Relaxed structures from a DFT study of N on Sb's site in GaSb (F-43m)

They can include metastable forms and reference structures, such as a clean host or a free molecule. Learned potentials proposed many of the starting structures, and made any amorphous part.

A periodic cell (Ga27NSb26), relaxed in r2SCAN+rVV10:
54
Lattice="9.157 0 -9.157 0 9.157 -9.157 9.157 9.157 0" pbc="T T T"
Ga 9.466 9.46 -18.004
Ga 11.918 11.889 -18.016
N 10.683 10.693 -16.783
Sb 13.663 13.663 -16.816
Sb 16.882 16.876 -16.774
Ga 11.907 9.458 -15.569
Ga 9.445 11.898 -15.558
Ga 9.152 6.103 -15.252
Ga 6.109 9.15 -15.253
Ga 15.247 12.226 -15.264
Ga 12.211 15.23 -15.255
Sb 10.68 7.711 -13.823
Sb 7.704 10.684 -13.81
Sb 13.655 10.689 -13.818
Sb 10.647 13.666 -13.807
Sb 16.786 13.732 -13.733
Sb 13.733 16.78 -13.741
Ga 9.161 3.069 -12.194
Ga 6.105 6.107 -12.21
Ga 12.22 6.122 -12.21
Ga 3.065 9.149 -12.2
Ga 9.151 9.146 -12.22
Ga 15.265 9.176 -12.209
Ga 12.207 12.228 -12.23
Sb 7.635 7.622 -10.681
Sb 13.734 7.654 -10.676
Sb 10.685 10.685 -10.7
Sb 7.638 13.739 -10.675
Sb 13.737 13.733 -10.689
Sb 10.72 4.502 -10.612
Sb 4.509 10.686 -10.607
Sb 16.874 10.692 -10.599
Sb 10.697 16.87 -10.593
Ga 6.115 3.066 -9.159
Ga 3.062 6.102 -9.162
Ga 9.159 6.073 -9.168
Ga 15.265 6.124 -9.156
Ga 6.104 9.15 -9.167
Ga 9.165 12.2 -9.153
Ga 12.194 9.167 -9.146
Sb 7.701 4.506 -7.613
Sb 10.685 7.609 -7.632
Sb 4.492 7.718 -7.642
Sb 7.622 10.686 -7.628
Sb 13.746 10.683 -7.634
Sb 10.685 13.739 -7.63
Ga 6.107 6.123 -6.108
Ga 9.174 9.167 -6.12
Ga 12.204 12.199 -6.109
Sb 4.576 4.582 -4.588
Sb 7.637 7.653 -4.587
Sb 10.684 10.682 -4.564
Ga 6.108 3.06 -3.052
Ga 9.152 6.127 -3.048

A periodic cell (Ga27NSb26, charge -2), relaxed in r2SCAN+rVV10:
54
Lattice="9.157 0 -9.157 0 9.157 -9.157 9.157 9.157 0" pbc="T T T"
Ga 15.283 15.288 -18.288
Ga 9.507 9.431 -17.96
Ga 11.907 11.784 -18.003
Sb 13.643 13.644 -16.872
N 10.696 10.637 -16.774
Sb 16.874 16.874 -16.777
Ga 11.874 9.435 -15.601
Ga 9.466 11.786 -15.568
Ga 15.222 12.23 -15.276
Ga 12.208 15.194 -15.268
Ga 9.151 6.112 -15.231
Ga 6.13 9.15 -15.214
Sb 10.701 7.719 -13.809
Sb 7.701 10.728 -13.783
Sb 13.642 10.659 -13.835
Sb 10.602 13.648 -13.833
Sb 16.794 13.703 -13.726
Sb 13.726 16.752 -13.742
Ga 12.2 12.233 -12.258
Ga 12.19 6.124 -12.217
Ga 9.135 9.143 -12.221
Ga 3.104 9.153 -12.178
Ga 15.273 9.218 -12.202
Ga 6.11 12.21 -12.211
Ga 15.27 15.242 -12.203
Ga 9.188 15.29 -12.191
Ga 9.187 3.076 -12.144
Sb 7.656 7.593 -10.665
Sb 13.748 7.648 -10.689
Sb 10.687 10.685 -10.699
Sb 13.745 13.704 -10.678
Sb 7.636 13.756 -10.682
Sb 10.783 4.49 -10.57
Sb 4.542 10.731 -10.611
Sb 16.896 10.661 -10.57
Sb 10.695 16.875 -10.594
Ga 3.084 6.113 -9.162
Ga 6.103 9.143 -9.182
Ga 9.166 12.211 -9.157
Ga 6.164 3.074 -9.125
Ga 9.175 6.033 -9.139
Ga 12.215 9.166 -9.149
Sb 10.689 7.623 -7.626
Sb 4.51 7.722 -7.617
Sb 7.626 10.686 -7.633
Sb 13.759 10.684 -7.616
Sb 10.691 13.749 -7.624
Sb 7.744 4.487 -7.533
Ga 3.058 3.049 -6.094
Ga 6.098 6.125 -6.126
Ga 9.17 9.168 -6.098
Sb 4.583 4.6 -4.577
Sb 7.628 7.648 -4.568
Sb 10.697 10.684 -4.548

A periodic cell (Ga27NSb26, charge -4), relaxed in r2SCAN+rVV10:
54
Lattice="9.157 0 -9.157 0 9.157 -9.157 9.157 9.157 0" pbc="T T T"
Ga 15.286 15.257 -18.243
Ga 11.891 12.117 -17.993
Ga 9.794 9.463 -17.677
N 10.699 11.203 -16.775
Sb 13.702 13.661 -16.786
Sb 16.858 16.866 -16.835
Ga 11.623 9.478 -15.852
Ga 9.486 12.118 -15.582
Ga 9.112 6.133 -15.211
Ga 6.161 9.12 -15.245
Ga 15.185 12.109 -15.217
Ga 12.247 15.225 -15.23
Sb 13.568 10.449 -13.914
Sb 7.748 10.752 -13.852
Sb 10.737 7.711 -13.806
Sb 10.698 13.66 -13.768
Sb 16.787 13.632 -13.725
Sb 13.766 16.78 -13.707
Ga 9.143 9.122 -12.267
Ga 12.267 12.107 -12.289
Ga 12.152 6.111 -12.227
Ga 15.286 9.226 -12.189
Ga 6.11 12.142 -12.202
Ga 15.266 15.174 -12.206
Ga 9.235 15.254 -12.187
Ga 3.074 9.116 -12.15
Ga 18.283 12.12 -12.109
Sb 7.607 7.627 -10.708
Sb 13.763 7.596 -10.696
Sb 10.677 10.661 -10.699
Sb 13.751 13.632 -10.682
Sb 7.629 13.737 -10.689
Sb 10.692 4.527 -10.634
Sb 4.466 10.748 -10.561
Sb 10.646 16.858 -10.609
Sb 16.988 10.466 -10.476
Ga 3.114 6.132 -9.193
Ga 9.137 6.088 -9.179
Ga 6.055 9.122 -9.165
Ga 12.232 9.133 -9.166
Ga 15.362 12.122 -9.181
Ga 9.176 12.218 -9.145
Sb 7.687 4.527 -7.618
Sb 10.695 7.602 -7.624
Sb 4.516 7.714 -7.567
Sb 7.627 10.662 -7.639
Sb 13.752 10.671 -7.613
Sb 10.69 13.786 -7.625
Ga 6.092 6.108 -6.157
Ga 3.05 3.065 -6.102
Ga 9.155 9.132 -6.083
Sb 4.596 4.583 -4.56
Sb 7.625 7.595 -4.551
Sb 10.701 10.668 -4.553

A periodic cell (Ga27NSb26, charge -3, atomic moments summing to 0.6 μB), relaxed in r2SCAN+rVV10:
54
Lattice="9.157 0 -9.157 0 9.157 -9.157 9.157 9.157 0" pbc="T T T"
Ga 15.283 15.271 -18.261
Ga 11.904 11.859 -18.004
Ga 9.571 9.475 -17.9
Sb 13.642 13.628 -16.852
N 10.697 10.787 -16.777
Sb 16.863 16.895 -16.823
Ga 11.815 9.466 -15.668
Ga 9.466 11.862 -15.576
Ga 15.214 12.201 -15.259
Ga 12.218 15.184 -15.26
Ga 9.138 6.159 -15.235
Ga 6.138 9.142 -15.231
Sb 10.728 7.739 -13.808
Sb 13.643 10.61 -13.841
Sb 7.71 10.735 -13.804
Sb 10.63 13.627 -13.834
Sb 16.802 13.7 -13.74
Sb 13.735 16.757 -13.742
Ga 12.228 12.204 -12.268
Ga 12.17 6.116 -12.223
Ga 3.094 9.142 -12.176
Ga 9.142 9.144 -12.236
Ga 15.278 9.198 -12.205
Ga 6.118 12.205 -12.206
Ga 15.276 15.229 -12.21
Ga 9.224 15.273 -12.196
Ga 9.164 3.048 -12.146
Sb 7.655 7.6 -10.675
Sb 13.756 7.624 -10.692
Sb 10.691 10.684 -10.697
Sb 13.743 13.706 -10.68
Sb 7.645 13.764 -10.681
Sb 10.758 4.481 -10.581
Sb 16.9 10.616 -10.57
Sb 4.526 10.734 -10.606
Sb 10.659 16.895 -10.607
Ga 6.171 3.051 -9.153
Ga 3.093 6.16 -9.177
Ga 6.098 9.141 -9.18
Ga 12.228 9.153 -9.158
Ga 9.172 6.036 -9.149
Ga 9.18 12.228 -9.149
Sb 7.742 4.481 -7.562
Sb 10.698 7.612 -7.627
Sb 4.523 7.744 -7.591
Sb 7.636 10.686 -7.635
Sb 13.757 10.688 -7.619
Sb 10.697 13.792 -7.626
Ga 6.103 6.118 -6.154
Ga 3.058 3.071 -6.102
Ga 9.169 9.154 -6.095
Sb 4.595 4.608 -4.574
Sb 7.636 7.623 -4.566
Sb 10.702 10.685 -4.558

A periodic cell (Ga27NSb26, charge -1, atomic moments summing to 0.6 μB), relaxed in r2SCAN+rVV10:
54
Lattice="9.157 0 -9.157 0 9.157 -9.157 9.157 9.157 0" pbc="T T T"
Ga 9.473 9.451 -17.994
Ga 11.901 11.84 -18.015
Sb 13.645 13.655 -16.861
N 10.679 10.67 -16.794
Sb 16.875 16.88 -16.784
Ga 11.876 9.456 -15.601
Ga 9.446 11.846 -15.576
Ga 15.222 12.231 -15.278
Ga 12.202 15.205 -15.268
Ga 9.147 6.111 -15.248
Ga 6.113 9.152 -15.24
Sb 10.688 7.721 -13.825
Sb 7.695 10.714 -13.808
Sb 13.64 10.67 -13.836
Sb 10.604 13.657 -13.829
Sb 13.72 16.763 -13.751
Sb 16.784 13.716 -13.737
Ga 12.192 12.232 -12.259
Ga 9.168 3.076 -12.173
Ga 12.2 6.128 -12.222
Ga 3.076 9.148 -12.193
Ga 9.129 9.145 -12.233
Ga 15.26 9.199 -12.212
Ga 15.258 15.253 -12.216
Sb 7.64 7.602 -10.679
Sb 13.734 7.652 -10.688
Sb 10.677 10.683 -10.712
Sb 7.63 13.744 -10.684
Sb 13.731 13.716 -10.695
Sb 10.756 4.495 -10.597
Sb 4.512 10.711 -10.613
Sb 16.879 10.674 -10.589
Sb 10.682 16.875 -10.595
Ga 9.16 6.046 -9.162
Ga 3.067 6.11 -9.17
Ga 15.27 6.133 -9.153
Ga 6.093 9.144 -9.185
Ga 12.192 9.168 -9.154
Ga 9.158 12.201 -9.161
Ga 6.133 3.075 -9.149
Sb 7.715 4.496 -7.571
Sb 10.68 7.608 -7.636
Sb 4.492 7.724 -7.633
Sb 7.611 10.683 -7.637
Sb 13.747 10.683 -7.634
Sb 10.68 13.745 -7.636
Ga 6.092 6.128 -6.12
Ga 9.166 9.168 -6.119
Ga 12.199 12.199 -6.111
Sb 4.569 4.589 -4.59
Sb 7.625 7.652 -4.584
Sb 10.682 10.681 -4.559
Ga 6.097 3.058 -3.058
Ga 9.158 6.133 -3.046

A periodic cell (Ga64NSb63), relaxed in r2SCAN+rVV10:
128
Lattice="-12.2093 0 12.2093 0 12.2093 12.2093 -12.2093 12.2093 0" pbc="T T T"
Ga -6.103 6.101 0.002
Ga -3.006 6.059 3.055
Ga -12.216 9.161 3.062
Ga -15.249 12.2 3.065
Sb -10.688 10.786 4.474
Sb -13.635 13.739 4.477
Sb -4.576 4.574 4.574
Sb -7.636 7.639 4.572
Ga -12.205 6.101 6.108
Ga -6.103 6.107 6.106
Ga -0.008 6.06 6.057
Ga -9.161 9.208 6.055
Ga -3.057 9.161 6.107
Ga -18.311 12.205 6.109
Ga -12.219 12.201 6.089
Ga -15.214 15.258 6.056
Sb -7.634 4.573 7.634
Sb -10.671 7.632 7.627
Sb -4.579 7.634 7.63
Sb -13.734 10.682 7.628
Sb -7.638 10.693 7.627
Sb -16.788 13.745 7.631
Sb -10.683 13.736 7.612
Sb -13.733 16.784 7.629
Ga -12.21 3.061 9.178
Ga -9.15 6.06 9.204
Ga -3.055 6.11 9.157
Ga -12.208 9.148 9.154
Ga -6.101 9.161 9.154
Ga -21.353 12.2 9.174
Ga -15.265 12.206 9.153
Ga -9.168 12.212 9.155
Ga -18.362 15.259 9.207
Ga -12.205 15.252 9.151
Ga -6.106 15.259 9.156
Ga -9.163 18.312 9.155
Sb -13.733 7.625 10.685
Sb -7.634 7.637 10.689
Sb -16.79 10.682 10.685
Sb -10.687 10.68 10.683
Sb -4.572 10.691 10.689
Sb -13.735 13.731 10.68
Sb -7.632 13.733 10.683
Sb -16.789 16.783 10.689
Sb -10.687 16.786 10.683
Sb -13.73 19.85 10.689
Sb -10.667 4.483 10.781
Sb -19.94 13.74 10.786
Ga -15.245 3.061 12.206
Ga -12.215 6.079 12.202
Ga -6.153 6.058 12.205
Ga -15.262 9.148 12.21
Ga -21.357 9.161 12.203
Ga -9.167 9.151 12.217
Ga -18.327 12.202 12.2
Ga -12.21 12.206 12.208
Ga -6.101 12.213 12.215
Ga -15.263 15.25 12.212
Ga -9.159 15.258 12.209
Ga -12.206 18.316 12.213
Ga -15.21 21.42 12.216
Ga -24.107 12.517 12.522
Ga -21.675 14.948 12.517
Sb -13.638 4.481 13.746
Sb -16.792 7.632 13.745
Sb -10.683 7.608 13.736
Sb -13.735 10.68 13.732
Sb -7.63 10.682 13.734
Sb -19.945 10.788 13.729
N -22.892 13.738 13.736
Sb -16.805 13.736 13.735
Sb -10.683 13.731 13.736
Sb -4.56 13.735 13.736
Sb -19.939 16.688 13.722
Sb -13.735 16.786 13.733
Sb -7.631 16.784 13.736
Sb -16.783 19.841 13.724
Sb -10.683 19.852 13.736
Sb -13.629 22.996 13.745
Ga -21.677 12.515 14.95
Ga -24.114 14.948 14.953
Ga -18.364 9.21 15.256
Ga -12.201 9.151 15.251
Ga -15.262 12.213 15.252
Ga -9.156 12.204 15.263
Ga -18.331 15.271 15.264
Ga -12.209 15.258 15.26
Ga -6.102 15.25 15.257
Ga -21.361 18.286 15.27
Ga -15.263 18.312 15.257
Ga -9.161 18.313 15.258
Ga -18.313 21.358 15.258
Sb -19.943 13.737 16.684
Sb -22.909 16.69 16.689
Sb -13.733 7.637 16.782
Sb -16.792 10.694 16.78
Sb -10.685 10.682 16.789
Sb -13.734 13.734 16.787
Sb -7.63 13.731 16.791
Sb -16.788 16.787 16.785
Sb -10.682 16.784 16.788
Sb -19.844 19.837 16.785
Sb -13.734 19.836 16.789
Sb -16.787 22.889 16.788
Ga -18.365 12.214 18.264
Ga -12.203 12.214 18.319
Ga -21.365 15.271 18.295
Ga -15.261 15.259 18.314
Ga -9.162 15.251 18.319
Ga -18.316 18.311 18.312
Ga -21.371 21.359 18.316
Ga -15.261 21.361 18.314
Sb -13.73 10.691 19.846
Sb -16.79 13.733 19.838
Sb -19.844 16.788 19.838
Sb -13.73 16.784 19.843
Sb -22.905 19.841 19.844
Sb -16.789 19.838 19.839
Sb -19.841 22.889 19.843
Sb -10.681 13.735 19.861
Ga -15.213 12.215 21.415
Ga -15.261 18.31 21.365
Ga -24.414 21.42 21.418
Ga -18.314 21.361 21.367
Sb -16.786 16.786 22.893
Sb -19.841 19.836 22.892
Sb -13.634 13.738 22.995
Sb -22.885 22.995 22.999

A periodic cell (Ga64NSb63, charge -2), relaxed in r2SCAN+rVV10:
128
Lattice="-12.2093 0 12.2093 0 12.2093 12.2093 -12.2093 12.2093 0" pbc="T T T"
Ga -6.089 3.045 3.058
Ga -9.16 6.114 3.051
Ga -12.22 9.176 3.068
Ga -15.236 12.203 3.079
Sb -10.675 10.787 4.48
Sb -13.651 13.77 4.49
Sb -4.564 4.58 4.585
Sb -7.634 7.651 4.575
Ga -9.18 9.214 6.05
Ga -9.153 3.045 6.123
Ga -12.204 6.102 6.122
Ga -6.106 6.111 6.103
Ga -18.3 12.201 6.119
Ga -12.236 12.204 6.075
Ga -15.216 15.239 6.069
Sb -7.623 4.58 7.646
Sb -10.664 7.638 7.634
Sb -4.575 7.642 7.634
Sb -13.732 10.676 7.633
Sb -7.635 10.696 7.617
Sb -10.688 13.74 7.599
Sb -16.787 13.755 7.63
Sb -13.736 16.793 7.619
Ga -15.271 12.205 9.145
Ga -9.171 12.216 9.143
Ga -12.209 15.257 9.141
Ga -12.194 3.062 9.218
Ga -15.253 6.091 9.167
Ga -9.172 6.058 9.203
Ga -12.212 9.139 9.162
Ga -6.104 9.171 9.16
Ga -21.338 12.204 9.186
Ga -18.348 15.239 9.202
Ga -15.251 18.321 9.165
Sb -13.715 7.602 10.702
Sb -7.626 7.624 10.687
Sb -16.782 10.675 10.685
Sb -10.682 10.679 10.683
Sb -4.56 10.692 10.694
Sb -13.739 13.734 10.676
Sb -7.631 13.731 10.682
Sb -16.797 16.793 10.683
Sb -10.686 16.789 10.68
Sb -13.726 19.862 10.691
Sb -10.612 4.464 10.804
Sb -19.925 13.771 10.77
Ga -15.205 3.061 12.227
Ga -12.203 6.032 12.216
Ga -18.297 6.103 12.216
Ga -15.255 9.139 12.207
Ga -9.162 9.141 12.216
Ga -21.351 9.177 12.199
Ga -18.337 12.205 12.182
Ga -12.21 12.208 12.207
Ga -6.094 12.214 12.22
Ga -15.272 15.257 12.207
Ga -9.152 15.265 12.209
Ga -18.355 18.266 12.235
Ga -12.204 18.322 12.213
Ga -15.201 21.42 12.241
Ga -21.68 14.854 12.54
Ga -24.075 12.487 12.556
Sb -10.683 7.601 13.735
Sb -13.733 10.679 13.737
Sb -7.628 10.678 13.738
Sb -19.935 10.788 13.74
N -22.887 13.682 13.742
Sb -16.813 13.74 13.729
Sb -10.679 13.736 13.739
Sb -4.553 13.737 13.742
Sb -19.958 16.676 13.671
Sb -13.737 16.789 13.732
Sb -7.624 16.789 13.744
Sb -16.79 19.848 13.72
Sb -10.681 19.862 13.737
Sb -13.638 22.995 13.735
Sb -13.616 4.463 13.805
Sb -16.785 7.639 13.754
Ga -21.702 12.496 14.921
Ga -24.091 14.854 14.945
Ga -15.217 6.059 15.247
Ga -18.369 9.215 15.239
Ga -15.272 12.216 15.248
Ga -18.366 15.277 15.246
Ga -12.202 9.14 15.257
Ga -9.15 12.205 15.269
Ga -12.209 15.265 15.267
Ga -21.37 18.246 15.255
Ga -15.275 18.314 15.258
Ga -18.316 21.347 15.269
Sb -19.954 13.713 16.67
Sb -22.956 16.678 16.666
Sb -13.731 7.623 16.792
Sb -16.8 10.697 16.782
Sb -10.681 10.678 16.791
Sb -13.735 13.731 16.788
Sb -7.622 13.733 16.799
Sb -16.799 16.774 16.777
Sb -10.675 16.788 16.797
Sb -19.857 19.811 16.771
Sb -13.732 19.826 16.79
Sb -16.789 22.883 16.788
Ga -15.258 9.171 18.314
Ga -18.369 12.241 18.257
Ga -12.197 12.215 18.327
Ga -21.38 15.277 18.257
Ga -15.262 15.264 18.317
Ga -24.391 18.265 18.272
Ga -18.318 18.303 18.31
Ga -21.357 21.347 18.312
Ga -15.262 21.353 18.316
Sb -16.788 13.729 19.84
Sb -19.851 16.774 19.828
Sb -22.906 19.849 19.838
Sb -16.785 19.824 19.843
Sb -19.84 22.883 19.84
Sb -13.725 10.692 19.859
Sb -10.677 13.737 19.87
Sb -13.721 16.769 19.858
Ga -15.205 12.238 21.423
Ga -18.312 15.264 21.365
Ga -21.37 18.315 21.352
Ga -24.385 21.421 21.427
Ga -18.311 21.353 21.367
Sb -16.772 16.77 22.908
Sb -19.838 19.827 22.896
Sb -13.617 13.704 23.014
Sb -22.894 22.996 22.992

A periodic cell (Ga64NSb63, charge -1, atomic moments summing to 0.6 μB), relaxed in r2SCAN+rVV10:
128
Lattice="-12.2093 0 12.2093 0 12.2093 12.2093 -12.2093 12.2093 0" pbc="T T T"
Ga -6.095 3.043 3.053
Ga -9.16 6.109 3.05
Ga -12.217 9.171 3.066
Ga -15.24 12.203 3.073
Sb -10.681 10.789 4.476
Sb -13.643 13.755 4.486
Sb -4.571 4.578 4.58
Sb -7.635 7.646 4.573
Ga -9.157 3.043 6.118
Ga -12.204 6.103 6.115
Ga -6.105 6.111 6.105
Ga -9.17 9.214 6.052
Ga -18.306 12.203 6.115
Ga -12.226 12.202 6.082
Ga -15.216 15.249 6.063
Sb -7.628 4.577 7.64
Sb -10.667 7.638 7.63
Sb -4.577 7.64 7.632
Sb -13.733 10.679 7.63
Sb -7.635 10.697 7.621
Sb -10.686 13.739 7.605
Sb -16.788 13.75 7.632
Sb -13.736 16.79 7.624
Ga -15.268 12.205 9.149
Ga -9.169 12.215 9.148
Ga -12.208 15.255 9.145
Ga -12.202 3.063 9.197
Ga -15.256 6.096 9.162
Ga -9.161 6.062 9.203
Ga -3.048 6.113 9.163
Ga -12.21 9.144 9.159
Ga -6.102 9.169 9.157
Ga -21.345 12.202 9.183
Ga -18.355 15.248 9.204
Ga -6.105 15.263 9.156
Sb -13.722 7.612 10.695
Sb -7.629 7.632 10.688
Sb -16.786 10.679 10.686
Sb -10.682 10.679 10.684
Sb -4.565 10.693 10.692
Sb -13.737 13.734 10.678
Sb -7.631 13.732 10.683
Sb -16.794 16.79 10.685
Sb -10.686 16.788 10.681
Sb -13.727 19.858 10.692
Sb -10.639 4.474 10.791
Sb -19.93 13.755 10.78
Ga -15.226 3.062 12.216
Ga -18.305 6.103 12.213
Ga -12.209 6.052 12.209
Ga -15.257 9.143 12.208
Ga -9.164 9.145 12.218
Ga -21.353 9.171 12.202
Ga -18.331 12.203 12.193
Ga -12.209 12.207 12.207
Ga -6.098 12.213 12.218
Ga -15.269 15.254 12.211
Ga -9.155 15.262 12.209
Ga -18.357 18.268 12.221
Ga -12.204 18.32 12.214
Ga -15.204 21.422 12.231
Ga -24.091 12.505 12.539
Ga -21.679 14.899 12.529
Sb -16.789 7.637 13.75
Sb -10.683 7.603 13.735
Sb -13.733 10.679 13.735
Sb -7.628 10.68 13.736
Sb -19.941 10.789 13.735
N -22.888 13.711 13.737
Sb -16.808 13.738 13.734
Sb -10.68 13.734 13.738
Sb -4.556 13.735 13.739
Sb -19.949 16.683 13.696
Sb -13.736 16.788 13.733
Sb -7.626 16.787 13.741
Sb -16.786 19.846 13.723
Sb -10.681 19.859 13.737
Sb -13.633 22.997 13.741
Sb -13.63 4.474 13.776
Ga -21.691 12.512 14.933
Ga -24.103 14.901 14.947
Ga -18.367 9.215 15.247
Ga -15.217 6.061 15.256
Ga -12.2 9.145 15.255
Ga -15.266 12.214 15.251
Ga -9.152 12.204 15.267
Ga -18.349 15.275 15.254
Ga -12.208 15.262 15.265
Ga -21.366 18.264 15.263
Ga -15.269 18.313 15.259
Ga -18.314 21.353 15.265
Sb -19.949 13.726 16.676
Sb -22.935 16.685 16.678
Sb -13.732 7.632 16.788
Sb -16.797 10.697 16.782
Sb -10.682 10.68 16.791
Sb -13.734 13.732 16.789
Sb -7.625 13.732 16.796
Sb -16.794 16.78 16.781
Sb -10.677 16.786 16.794
Sb -19.851 19.823 16.778
Sb -13.732 19.833 16.788
Sb -16.787 22.887 16.788
Ga -15.262 9.169 18.316
Ga -18.366 12.232 18.261
Ga -12.199 12.214 18.324
Ga -21.374 15.275 18.273
Ga -15.261 15.262 18.315
Ga -24.41 18.269 18.27
Ga -18.317 18.307 18.311
Ga -21.363 21.353 18.315
Ga -15.261 21.357 18.315
Sb -16.788 13.733 19.84
Sb -19.849 16.779 19.832
Sb -22.906 19.846 19.841
Sb -16.786 19.83 19.842
Sb -19.84 22.887 19.844
Sb -13.727 10.693 19.854
Sb -10.679 13.736 19.868
Sb -13.725 16.778 19.85
Ga -15.209 12.229 21.419
Ga -21.37 18.313 21.357
Ga -24.398 21.421 21.423
Ga -18.312 21.356 21.367
Sb -16.779 16.778 22.901
Sb -19.84 19.833 22.895
Sb -13.626 13.724 23.004
Sb -22.89 22.996 22.997

A periodic cell (Ga64NSb63, charge -2), relaxed in r2SCAN+rVV10:
128
Lattice="-12.2093 0 12.2093 0 12.2093 12.2093 -12.2093 12.2093 0" pbc="T T T"
Ga -6.09 3.045 3.055
Ga -9.159 6.115 3.051
Ga -12.214 9.189 3.066
Ga -15.227 12.202 3.067
Sb -10.651 10.784 4.478
Sb -13.635 13.764 4.481
Sb -4.562 4.576 4.579
Sb -7.63 7.646 4.579
Ga -9.155 3.044 6.12
Ga -12.207 6.106 6.122
Ga -6.104 6.104 6.105
Ga -9.18 9.206 6.06
Ga -18.302 12.202 6.117
Ga -12.22 12.2 6.068
Ga -15.215 15.237 6.06
Sb -7.63 4.576 7.646
Sb -10.663 7.629 7.639
Sb -4.576 7.637 7.632
Sb -13.731 10.681 7.627
Sb -7.632 10.691 7.616
Sb -10.686 13.733 7.604
Sb -16.789 13.751 7.634
Sb -13.734 16.788 7.615
Ga -15.271 12.205 9.147
Ga -9.169 12.213 9.146
Ga -12.21 15.256 9.141
Ga -12.206 3.052 9.206
Ga -15.255 6.096 9.164
Ga -9.177 6.052 9.213
Ga -12.213 9.143 9.158
Ga -6.106 9.166 9.163
Ga -21.354 12.201 9.192
Ga -18.36 15.241 9.206
Ga -15.256 18.315 9.161
Sb -13.722 7.61 10.697
Sb -7.629 7.616 10.687
Sb -16.79 10.681 10.687
Sb -10.683 10.675 10.683
Sb -4.561 10.688 10.69
Sb -13.739 13.733 10.677
Sb -7.63 13.73 10.682
Sb -16.8 16.789 10.685
Sb -10.686 16.787 10.677
Sb -13.731 19.857 10.687
Sb -10.642 4.464 10.793
Sb -19.936 13.761 10.782
Ga -15.215 3.053 12.215
Ga -12.208 6.048 12.212
Ga -18.297 6.107 12.213
Ga -15.261 9.143 12.207
Ga -9.162 9.14 12.216
Ga -21.353 9.188 12.205
Ga -18.346 12.2 12.199
Ga -12.21 12.208 12.208
Ga -6.096 12.211 12.219
Ga -15.274 15.256 12.209
Ga -9.152 15.267 12.209
Ga -18.363 18.263 12.235
Ga -12.206 18.323 12.212
Ga -15.212 21.415 12.238
Ga -24.078 12.522 12.545
Ga -21.692 14.9 12.543
Sb -10.682 7.599 13.736
Sb -13.733 10.675 13.736
Sb -7.629 10.674 13.737
N -22.884 13.706 13.733
Sb -16.811 13.735 13.732
Sb -10.679 13.734 13.738
Sb -4.555 13.73 13.74
Sb -19.944 16.677 13.699
Sb -13.739 16.787 13.732
Sb -7.622 16.789 13.742
Sb -16.79 19.838 13.721
Sb -10.682 19.859 13.736
Sb -13.632 22.99 13.714
Sb -13.626 4.464 13.778
Sb -16.782 7.631 13.757
Sb -19.937 10.783 13.766
Ga -21.698 12.529 14.92
Ga -24.077 14.898 14.926
Ga -15.206 6.053 15.24
Ga -18.358 9.208 15.24
Ga -15.27 12.213 15.25
Ga -12.201 9.14 15.257
Ga -9.15 12.205 15.269
Ga -18.358 15.265 15.264
Ga -12.209 15.266 15.267
Ga -21.366 18.261 15.264
Ga -15.272 18.317 15.263
Ga -18.311 21.352 15.268
Sb -19.948 13.7 16.68
Sb -22.93 16.675 16.682
Sb -13.728 7.614 16.788
Sb -16.799 10.691 16.786
Sb -10.681 10.675 16.79
Sb -13.736 13.731 16.789
Sb -7.621 13.731 16.798
Sb -16.796 16.775 16.781
Sb -10.676 16.788 16.797
Sb -19.852 19.823 16.778
Sb -13.726 19.835 16.786
Sb -16.781 22.888 16.786
Ga -15.253 9.165 18.311
Ga -18.362 12.242 18.264
Ga -12.2 12.212 18.323
Ga -21.365 15.266 18.27
Ga -15.267 15.262 18.322
Ga -24.388 18.263 18.265
Ga -18.318 18.309 18.31
Ga -21.362 21.353 18.319
Ga -15.26 21.357 18.315
Sb -16.786 13.721 19.845
Sb -19.847 16.776 19.831
Sb -22.907 19.839 19.841
Sb -16.785 19.828 19.842
Sb -19.842 22.889 19.847
Sb -13.728 10.689 19.857
Sb -10.679 13.731 19.865
Sb -13.724 16.771 19.855
Ga -15.206 12.238 21.421
Ga -18.308 15.263 21.363
Ga -21.365 18.317 21.356
Ga -24.389 21.418 21.416
Ga -18.313 21.358 21.369
Sb -16.774 16.772 22.905
Sb -19.842 19.835 22.901
Sb -13.623 13.699 23.006
Sb -22.914 22.991 22.996

A periodic cell (Ga27NSb26), relaxed in HSE06:
54
Lattice="9.157 0 -9.157 0 9.157 -9.157 9.157 9.157 0" pbc="T T T"
Ga 9.464 9.46 -18.005
Ga 11.916 11.896 -18.015
N 10.685 10.691 -16.786
Sb 13.667 13.666 -16.801
Sb 16.876 16.872 -16.771
Ga 11.908 9.459 -15.568
Ga 9.451 11.899 -15.56
Ga 9.153 6.099 -15.252
Ga 6.107 9.147 -15.252
Ga 15.255 12.22 -15.262
Ga 12.211 15.238 -15.257
Sb 10.676 7.71 -13.821
Sb 7.702 10.683 -13.812
Sb 13.659 10.696 -13.815
Sb 10.663 13.669 -13.806
Sb 16.786 13.735 -13.732
Sb 13.734 16.779 -13.738
Ga 9.16 3.065 -12.199
Ga 6.106 6.104 -12.21
Ga 3.066 9.146 -12.203
Ga 9.149 9.146 -12.22
Ga 15.265 9.173 -12.209
Ga 12.207 12.222 -12.223
Sb 7.634 7.623 -10.685
Sb 13.733 7.657 -10.677
Sb 10.681 10.684 -10.697
Sb 7.64 13.741 -10.673
Sb 13.737 13.735 -10.69
Sb 10.703 4.508 -10.614
Sb 4.508 10.681 -10.608
Sb 16.869 10.698 -10.603
Sb 10.697 16.87 -10.597
Ga 6.111 3.063 -9.159
Ga 9.156 6.08 -9.164
Ga 15.263 6.12 -9.16
Ga 6.105 9.146 -9.167
Ga 9.166 12.199 -9.152
Ga 12.219 15.256 -9.164
Ga 12.196 9.168 -9.146
Sb 7.701 4.506 -7.622
Sb 10.683 7.619 -7.633
Sb 4.495 7.714 -7.646
Sb 7.624 10.685 -7.633
Sb 13.744 10.684 -7.631
Sb 10.684 13.741 -7.631
Ga 6.109 6.12 -6.101
Ga 9.173 9.168 -6.118
Ga 12.204 12.198 -6.109
Sb 4.574 4.582 -4.589
Sb 7.638 7.657 -4.586
Sb 10.686 10.684 -4.567
Ga 6.108 3.064 -3.05
Ga 3.066 6.119 -3.052
Ga 9.151 6.122 -3.05
